Monoclinic La2Ag2O5 from first principles

The starting structure is a calculated one from the Alexandria database (agm005567076).

Structure relaxed by r2SCAN in our DFT code. Also run on that structure: the hybrid HSE06 (our DFT code). Relaxed separately: PBEsol (our DFT code) and the machine-learned potential SevenNet-0.

Computing times, on virtual CPUs of a shared AMD EPYC server
Method | k-points | One run
r2SCAN (our DFT code) | 8×8×6 | 1.7 min on 1 CPU
r2SCAN (VASP) | 8×8×6 | not given
PBEsol (our DFT code) | 8×8×6 | 63 s on 1 CPU
r2SCAN-L (VASP) | 8×8×6 | not given
r2SCAN+D3(BJ) (our DFT code) | 8×8×6 | 58 s on 1 CPU
HSE06 (our DFT code) | 8×8×6 | 63 s on 8 CPUs
SevenNet-0 | n/a | under 1 s on 1 CPU
One run is the wall time to compute the 9-atom cell from scratch, at fixed geometry with those k-points, plus any analysis of its bands, orbitals and charges, which differs between methods.

HSE06 tends to make a metal's bands too wide and its moments too large, so a GGA is often nearer to measurement. The density of states is a broadened average over interpolated bands, and can be 20% or more from the value at the Fermi level itself.

{"space_group": "C2/m (No. 12)", "abc_angstrom": [13.175, 4.251, 5.229], "angles": [90, 110.85, 90], "sites": [["O", "2a", 0, 0, 0], ["O", "4i", 0.8071, 0, 0.1763], ["O", "4i", 0.5915, 0, 0.3796], ["Ag", "4i", 0.1051, 0, 0.4036], ["La", "4i", 0.3812, 0, 0.099]]}

Property | r2SCAN | HSE06 | PBEsol | SevenNet-0
Formation energy (eV/atom) | −2.115 | n/a | −1.971 | −1.954
Volume per atom (Å³) | 15.20 | n/a | 14.85 | 15.64
Bulk modulus (GPa) | n/a | n/a | 111 | 78
Density of states at E_F (states/eV per atom) | 0.27 | 0.20 | 0.28 | n/a
Shear modulus (GPa) | n/a | n/a | 41 | 31
Debye temperature from elasticity (K) | n/a | n/a | 325 | 285
Highest phonon at Γ (cm⁻¹) | n/a | n/a | 566 | 461

It has no band gap in r2SCAN, and the states at the Fermi level are mainly O p and Ag d. It has none in HSE06 either.

At 0 K, PBEsol finds no imaginary vibration at the zone centre, though SevenNet-0 finds a vibration that is very soft or unstable.